Relaxed structures: KTlI2

A uniaxial stress strained KTlI2 along [11-20]. Positive strain is tensile. Indices refer to the conventional cell of the ordered crystal (R3m). The atoms and the rest of the lattice relaxed, so that the only stress is the imposed one.

KTlI2 (R3m), relaxed in WC (SIESTA):
{"group": "R3m", "cell": {"a": 4.798, "c": 25.537}, "sites": [["I", "3a", 0, 0, 0.5826], ["I", "3a", 0, 0, 0.7522], ["K", "3a", 0, 0, 0.0002], ["Tl", "3a", 0, 0, 0.1679]]}

KTlI2 (R3m), +1.5% uniaxial strain along [11-20], relaxed in r2SCAN (our DFT code):
{"group": "Cm", "cell": {"a": 8.382, "b": 4.947, "c": 9.077, "beta": 107.58}, "sites": [["I", "2a", 0.0837, 0.5, 0.7486], ["I", "2a", 0.2496, 0.5, 0.256], ["K", "2a", 0.0025, 0, 0.0004], ["Tl", "2a", 0.1671, 0, 0.5036]]}

KTlI2 (R3m), +1.5% uniaxial strain along [11-20], relaxed in PBEsol (our DFT code):
{"group": "Cm", "cell": {"a": 8.252, "b": 4.87, "c": 8.875, "beta": 107.7}, "sites": [["I", "2a", 0.083, 0.5, 0.7464], ["I", "2a", 0.2503, 0.5, 0.2584], ["K", "2a", 0.0025, 0, 0.0003], ["Tl", "2a", 0.1671, 0, 0.5037]]}

KTlI2 (R3m), +1.5% uniaxial strain along [11-20], relaxed in SG4 (VASP):
{"group": "Cm", "cell": {"a": 8.314, "b": 4.906, "c": 8.909, "beta": 107.78}, "sites": [["I", "2a", 0.0826, 0.5, 0.7452], ["I", "2a", 0.2508, 0.5, 0.2595], ["K", "2a", 0.0025, 0, 0.0003], ["Tl", "2a", 0.1671, 0, 0.5037]]}

KTlI2 (R3m), +1.5% uniaxial strain along [11-20], relaxed in r2SCAN+SOC (our DFT code):
{"group": "Cm", "cell": {"a": 8.371, "b": 4.94, "c": 9.057, "beta": 107.6}, "sites": [["I", "2a", 0.0835, 0.5, 0.748], ["I", "2a", 0.2498, 0.5, 0.2567], ["K", "2a", 0.0025, 0, 0.0004], ["Tl", "2a", 0.1671, 0, 0.5036]]}

KTlI2 (R3m), +1.5% uniaxial strain along [11-20], relaxed in HSE06 (our DFT code):
{"group": "Cm", "cell": {"a": 8.476, "b": 4.999, "c": 9.102, "beta": 107.77}, "sites": [["I", "2a", 0.0836, 0.5, 0.7488], ["I", "2a", 0.2499, 0.5, 0.256], ["K", "2a", 0.0021, 0, 0.0001], ["Tl", "2a", 0.1673, 0, 0.5039]]}

KTlI2 (R3m), +1.5% uniaxial strain along [11-20], relaxed in WC (SIESTA):
{"group": "Cm", "cell": {"a": 8.242, "b": 4.87, "c": 8.902, "beta": 107.6}, "sites": [["I", "2a", 0.0834, 0.5, 0.7475], ["I", "2a", 0.2497, 0.5, 0.257], ["K", "2a", 0.0029, 0, 0.0005], ["Tl", "2a", 0.167, 0, 0.5037]]}

KTlI2 (R3m), +3% uniaxial strain along [11-20], relaxed in r2SCAN (our DFT code):
{"group": "Cm", "cell": {"a": 8.319, "b": 5.02, "c": 9.028, "beta": 107.19}, "sites": [["I", "2a", 0.0844, 0.5, 0.7483], ["I", "2a", 0.2472, 0.5, 0.2564], ["K", "2a", 0.0049, 0, 0.0003], ["Tl", "2a", 0.1664, 0, 0.5037]]}

KTlI2 (R3m), +3% uniaxial strain along [11-20], relaxed in PBEsol (our DFT code):
{"group": "Cm", "cell": {"a": 8.189, "b": 4.942, "c": 8.823, "beta": 107.31}, "sites": [["I", "2a", 0.0837, 0.5, 0.746], ["I", "2a", 0.2479, 0.5, 0.2587], ["K", "2a", 0.005, 0, 0.0002], ["Tl", "2a", 0.1663, 0, 0.5038]]}

KTlI2 (R3m), +3% uniaxial strain along [11-20], relaxed in SG4 (VASP):
{"group": "Cm", "cell": {"a": 8.252, "b": 4.979, "c": 8.859, "beta": 107.4}, "sites": [["I", "2a", 0.0833, 0.5, 0.7448], ["I", "2a", 0.2484, 0.5, 0.2598], ["K", "2a", 0.0048, 0, 0.0003], ["Tl", "2a", 0.1664, 0, 0.5038]]}

KTlI2 (R3m), +3% uniaxial strain along [11-20], relaxed in r2SCAN+SOC (our DFT code):
{"group": "Cm", "cell": {"a": 8.307, "b": 5.013, "c": 9.008, "beta": 107.21}, "sites": [["I", "2a", 0.0842, 0.5, 0.7476], ["I", "2a", 0.2474, 0.5, 0.257], ["K", "2a", 0.005, 0, 0.0004], ["Tl", "2a", 0.1663, 0, 0.5037]]}

KTlI2 (R3m), +3% uniaxial strain along [11-20], relaxed in HSE06 (our DFT code):
{"group": "Cm", "cell": {"a": 8.418, "b": 5.073, "c": 9.055, "beta": 107.42}, "sites": [["I", "2a", 0.0843, 0.5, 0.7484], ["I", "2a", 0.2478, 0.5, 0.2563], ["K", "2a", 0.0042, 0, 0.9999], ["Tl", "2a", 0.1666, 0, 0.504]]}

KTlI2 (R3m), +3% uniaxial strain along [11-20], relaxed in WC (SIESTA):
{"group": "Cm", "cell": {"a": 8.168, "b": 4.942, "c": 8.853, "beta": 107.14}, "sites": [["I", "2a", 0.0842, 0.5, 0.7472], ["I", "2a", 0.2469, 0.5, 0.2573], ["K", "2a", 0.0058, 0, 0.0004], ["Tl", "2a", 0.166, 0, 0.5038]]}

KTlI2 (R3m), +4.5% uniaxial strain along [11-20], relaxed in r2SCAN (our DFT code):
{"group": "Cm", "cell": {"a": 8.251, "b": 5.093, "c": 8.98, "beta": 106.78}, "sites": [["I", "2a", 0.0852, 0.5, 0.748], ["I", "2a", 0.2447, 0.5, 0.2567], ["K", "2a", 0.0074, 0, 0.0003], ["Tl", "2a", 0.1656, 0, 0.5038]]}

KTlI2 (R3m), +4.5% uniaxial strain along [11-20], relaxed in PBEsol (our DFT code):
{"group": "Cm", "cell": {"a": 8.12, "b": 5.014, "c": 8.775, "beta": 106.88}, "sites": [["I", "2a", 0.0845, 0.5, 0.7457], ["I", "2a", 0.2453, 0.5, 0.259], ["K", "2a", 0.0076, 0, 0.0001], ["Tl", "2a", 0.1655, 0, 0.5038]]}

KTlI2 (R3m), +4.5% uniaxial strain along [11-20], relaxed in SG4 (VASP):
{"group": "Cm", "cell": {"a": 8.185, "b": 5.051, "c": 8.809, "beta": 106.98}, "sites": [["I", "2a", 0.0841, 0.5, 0.7445], ["I", "2a", 0.246, 0.5, 0.2602], ["K", "2a", 0.0073, 0, 0.0002], ["Tl", "2a", 0.1656, 0, 0.5038]]}

KTlI2 (R3m), +4.5% uniaxial strain along [11-20], relaxed in r2SCAN+SOC (our DFT code):
{"group": "Cm", "cell": {"a": 8.239, "b": 5.086, "c": 8.959, "beta": 106.8}, "sites": [["I", "2a", 0.0849, 0.5, 0.7473], ["I", "2a", 0.2449, 0.5, 0.2573], ["K", "2a", 0.0075, 0, 0.0003], ["Tl", "2a", 0.1655, 0, 0.5037]]}

KTlI2 (R3m), +4.5% uniaxial strain along [11-20], relaxed in HSE06 (our DFT code):
{"group": "Cm", "cell": {"a": 8.359, "b": 5.147, "c": 9.007, "beta": 107.07}, "sites": [["I", "2a", 0.0849, 0.5, 0.7481], ["I", "2a", 0.2457, 0.5, 0.2567], ["K", "2a", 0.0063, 0, 0.9998], ["Tl", "2a", 0.166, 0, 0.5041]]}

KTlI2 (R3m), +4.5% uniaxial strain along [11-20], relaxed in WC (SIESTA):
{"group": "Cm", "cell": {"a": 8.085, "b": 5.014, "c": 8.804, "beta": 106.62}, "sites": [["I", "2a", 0.0851, 0.5, 0.747], ["I", "2a", 0.2439, 0.5, 0.2575], ["K", "2a", 0.009, 0, 0.0004], ["Tl", "2a", 0.1649, 0, 0.5038]]}

KTlI2 (R3m), +4.5% uniaxial strain along [11-20], other dimensions held, relaxed in r2SCAN (our DFT code):
{"group": "Cm", "cell": {"a": 8.442, "b": 5.093, "c": 9.127, "beta": 107.96}, "sites": [["I", "2a", 0.0849, 0.5, 0.7473], ["I", "2a", 0.2471, 0.5, 0.2573], ["K", "2a", 0.0048, 0, 0.0002], ["Tl", "2a", 0.1662, 0, 0.5039]]}

KTlI2 (R3m), +4.5% uniaxial strain along [11-20], other dimensions held, relaxed in PBEsol (our DFT code):
{"group": "Cm", "cell": {"a": 8.311, "b": 5.014, "c": 8.927, "beta": 108.08}, "sites": [["I", "2a", 0.0843, 0.5, 0.7449], ["I", "2a", 0.2476, 0.5, 0.2598], ["K", "2a", 0.0049, 0, 0.0001], ["Tl", "2a", 0.1661, 0, 0.5039]]}

KTlI2 (R3m), +4.5% uniaxial strain along [11-20], other dimensions held, relaxed in SG4 (VASP):
{"group": "Cm", "cell": {"a": 8.372, "b": 5.051, "c": 8.96, "beta": 108.15}, "sites": [["I", "2a", 0.0838, 0.5, 0.7436], ["I", "2a", 0.2483, 0.5, 0.2611], ["K", "2a", 0.0046, 0, 0.0001], ["Tl", "2a", 0.1662, 0, 0.5039]]}

KTlI2 (R3m), +4.5% uniaxial strain along [11-20], other dimensions held, relaxed in r2SCAN+SOC (our DFT code):
{"group": "Cm", "cell": {"a": 8.43, "b": 5.086, "c": 9.107, "beta": 107.97}, "sites": [["I", "2a", 0.0846, 0.5, 0.7467], ["I", "2a", 0.2473, 0.5, 0.258], ["K", "2a", 0.0049, 0, 0.0002], ["Tl", "2a", 0.1661, 0, 0.5038]]}

KTlI2 (R3m), +4.5% uniaxial strain along [11-20], other dimensions held, relaxed in HSE06 (our DFT code):
{"group": "Cm", "cell": {"a": 8.53, "b": 5.147, "c": 9.149, "beta": 108.11}, "sites": [["I", "2a", 0.0848, 0.5, 0.7477], ["I", "2a", 0.2475, 0.5, 0.2571], ["K", "2a", 0.0043, 0, 0.9998], ["Tl", "2a", 0.1663, 0, 0.5042]]}

KTlI2 (R3m), +4.5% uniaxial strain along [11-20], other dimensions held, relaxed in WC (SIESTA):
{"group": "Cm", "cell": {"a": 8.311, "b": 5.014, "c": 8.952, "beta": 108.03}, "sites": [["I", "2a", 0.0846, 0.5, 0.746], ["I", "2a", 0.247, 0.5, 0.2585], ["K", "2a", 0.0055, 0, 0.0003], ["Tl", "2a", 0.1658, 0, 0.5039]]}
